Relaxed structures: Sr2Pd4GeBi3

One point defect at a time was put into Sr2Pd4GeBi3: Pd vacancy (site 2 of 3); Pd-on-Bi antisite (4-fold site). The perfect cell has 30 atoms. Its lattice was held, and the atoms relaxed.

A neutral Pd vacancy (site 2 of 3) in Sr2Pd4GeBi3 (P-4m2), 30-atom cell, relaxed in r2SCAN:
{"group": "C222", "cell": {"a": 6.685, "b": 20.055, "c": 10.809}, "sites": [["Bi", "2d", 0, 0, 0.5], ["Bi", "4h", 0, 0.3351, 0.5], ["Bi", "4k", 0.25, 0.25, 0.8667], ["Bi", "8l", 0.2406, 0.4183, 0.1243], ["Ge", "2c", 0, 0.5, 0.5], ["Ge", "4h", 0, 0.1669, 0.5], ["Pd", "2a", 0, 0, 0], ["Pd", "4g", 0, 0.1661, 0], ["Pd", "4g", 0, 0.3304, 0], ["Pd", "4k", 0.25, 0.25, 0.614], ["Pd", "8l", 0.249, 0.0827, 0.3781], ["Sr", "4k", 0.25, 0.25, 0.2484], ["Sr", "8l", 0.2437, 0.0835, 0.7529]]}

A neutral Pd vacancy (site 2 of 3) in Sr2Pd4GeBi3 (P-4m2), 30-atom cell, relaxed in PBEsol:
{"group": "C222", "cell": {"a": 6.615, "b": 19.846, "c": 10.757}, "sites": [["Bi", "2d", 0, 0, 0.5], ["Bi", "4h", 0, 0.3353, 0.5], ["Bi", "4k", 0.25, 0.25, 0.8671], ["Bi", "8l", 0.2343, 0.42, 0.123], ["Ge", "2c", 0, 0.5, 0.5], ["Ge", "4h", 0, 0.167, 0.5], ["Pd", "2a", 0, 0, 0], ["Pd", "4g", 0, 0.1644, 0], ["Pd", "4g", 0, 0.3299, 0], ["Pd", "4k", 0.25, 0.25, 0.6157], ["Pd", "8l", 0.2484, 0.0828, 0.3759], ["Sr", "4k", 0.25, 0.25, 0.2471], ["Sr", "8l", 0.2401, 0.0841, 0.7522]]}

A neutral Pd-on-Bi antisite (4-fold site) in Sr2Pd4GeBi3 (P-4m2), 30-atom cell, relaxed in r2SCAN:
{"group": "C222", "cell": {"a": 6.685, "b": 20.055, "c": 10.809}, "sites": [["Bi", "4h", 0, 0.3298, 0.5], ["Bi", "4k", 0.25, 0.25, 0.8743], ["Bi", "8l", 0.2487, 0.4179, 0.1367], ["Ge", "2c", 0, 0.5, 0.5], ["Ge", "4h", 0, 0.1593, 0.5], ["Pd", "2a", 0, 0, 0], ["Pd", "2b", 0, 0.5, 0], ["Pd", "2d", 0, 0, 0.5], ["Pd", "4g", 0, 0.1626, 0], ["Pd", "4g", 0, 0.3371, 0], ["Pd", "4k", 0.25, 0.25, 0.621], ["Pd", "8l", 0.2475, 0.4194, 0.3935], ["Sr", "4k", 0.25, 0.25, 0.2478], ["Sr", "8l", 0.2467, 0.0821, 0.7415]]}

A neutral Pd-on-Bi antisite (4-fold site) in Sr2Pd4GeBi3 (P-4m2), 30-atom cell, relaxed in PBEsol:
{"group": "C222", "cell": {"a": 6.615, "b": 19.846, "c": 10.757}, "sites": [["Bi", "4h", 0, 0.3296, 0.5], ["Bi", "4k", 0.25, 0.25, 0.8761], ["Bi", "8l", 0.2485, 0.4184, 0.1377], ["Ge", "2c", 0, 0.5, 0.5], ["Ge", "4h", 0, 0.16, 0.5], ["Pd", "2a", 0, 0, 0], ["Pd", "2b", 0, 0.5, 0], ["Pd", "2d", 0, 0, 0.5], ["Pd", "4g", 0, 0.1613, 0], ["Pd", "4g", 0, 0.3382, 0], ["Pd", "4k", 0.25, 0.25, 0.6239], ["Pd", "8l", 0.2479, 0.4194, 0.3923], ["Sr", "4k", 0.25, 0.25, 0.2468], ["Sr", "8l", 0.2461, 0.0823, 0.7413]]}
